Relaxed structures: WTa3Se4Te4

A uniaxial stress strained WTa3Se4Te4 along [0001]. Positive strain is tensile. Indices refer to the conventional cell of the ordered crystal (P3m1). The atoms and the rest of the lattice relaxed, so that the only stress is the imposed one.

WTa3Se4Te4 (P3m1), +0.5% uniaxial strain along [0001], relaxed in rVV10:
{"group": "P3m1", "cell": {"a": 3.571, "c": 27.454}, "sites": [["Se", "1a", 0, 0, 0.1946], ["Se", "1c", "2/3", "1/3", 0.3096], ["Se", "1c", "2/3", "1/3", 0.4279], ["Se", "1c", "2/3", "1/3", 0.9444], ["Ta", "1a", 0, 0, 0.8851], ["Ta", "1c", "2/3", "1/3", 0.1353], ["Ta", "1c", "2/3", "1/3", 0.6184], ["Te", "1a", 0, 0, 0.0647], ["Te", "1a", 0, 0, 0.5487], ["Te", "1a", 0, 0, 0.688], ["Te", "1c", "2/3", "1/3", 0.8146], ["W", "1a", 0, 0, 0.3687]]}

WTa3Se4Te4 (P3m1), +1% uniaxial strain along [0001], relaxed in rVV10:
{"group": "P3m1", "cell": {"a": 3.57, "c": 27.591}, "sites": [["Se", "1a", 0, 0, 0.1943], ["Se", "1c", "2/3", "1/3", 0.3098], ["Se", "1c", "2/3", "1/3", 0.4276], ["Se", "1c", "2/3", "1/3", 0.9442], ["Ta", "1a", 0, 0, 0.8852], ["Ta", "1c", "2/3", "1/3", 0.1353], ["Ta", "1c", "2/3", "1/3", 0.6183], ["Te", "1a", 0, 0, 0.065], ["Te", "1a", 0, 0, 0.549], ["Te", "1a", 0, 0, 0.6877], ["Te", "1c", "2/3", "1/3", 0.8149], ["W", "1a", 0, 0, 0.3687]]}

WTa3Se4Te4 (P3m1), +1.5% uniaxial strain along [0001], relaxed in rVV10:
{"group": "P3m1", "cell": {"a": 3.569, "c": 27.728}, "sites": [["Se", "1a", 0, 0, 0.1941], ["Se", "1c", "2/3", "1/3", 0.3099], ["Se", "1c", "2/3", "1/3", 0.4273], ["Se", "1c", "2/3", "1/3", 0.944], ["Ta", "1a", 0, 0, 0.8852], ["Ta", "1c", "2/3", "1/3", 0.1353], ["Ta", "1c", "2/3", "1/3", 0.6184], ["Te", "1a", 0, 0, 0.0653], ["Te", "1a", 0, 0, 0.5493], ["Te", "1a", 0, 0, 0.6875], ["Te", "1c", "2/3", "1/3", 0.8152], ["W", "1a", 0, 0, 0.3686]]}

WTa3Se4Te4 (P3m1), +1.5% uniaxial strain along [0001], other dimensions held, relaxed in rVV10:
{"group": "P3m1", "cell": {"a": 3.572, "c": 27.728}, "sites": [["Se", "1a", 0, 0, 0.194], ["Se", "1c", "2/3", "1/3", 0.31], ["Se", "1c", "2/3", "1/3", 0.4273], ["Se", "1c", "2/3", "1/3", 0.9439], ["Ta", "1a", 0, 0, 0.8852], ["Ta", "1c", "2/3", "1/3", 0.1353], ["Ta", "1c", "2/3", "1/3", 0.6184], ["Te", "1a", 0, 0, 0.0654], ["Te", "1a", 0, 0, 0.5493], ["Te", "1a", 0, 0, 0.6874], ["Te", "1c", "2/3", "1/3", 0.8152], ["W", "1a", 0, 0, 0.3687]]}
